Relaxed structures: Cu2AlFeS4

Superlattices of Cu2AlFeS4 and Ag2AlFeS4 were built with (001) interfaces. Each has n planes of Cu and then n of Ag, and n was varied. Each stands free: its atoms and lattice relaxed, so the two kinds of layer share one in-plane lattice. The two pure crystals are given unstrained, in the same structure.

Cu2AlFeS4 (I-4), spin-polarized, relaxed in PBEsol (VASP):
{"group": "I-4", "cell": {"a": 5.225, "c": 10.437}, "sites": [["Al", "2b", 0, 0, 0.5], ["Cu", "2a", 0, 0, 0], ["Cu", "2c", 0, 0.5, 0.25], ["Fe", "2d", 0, 0.5, 0.75], ["S", "8g", 0.2485, 0.2508, 0.8742]]}
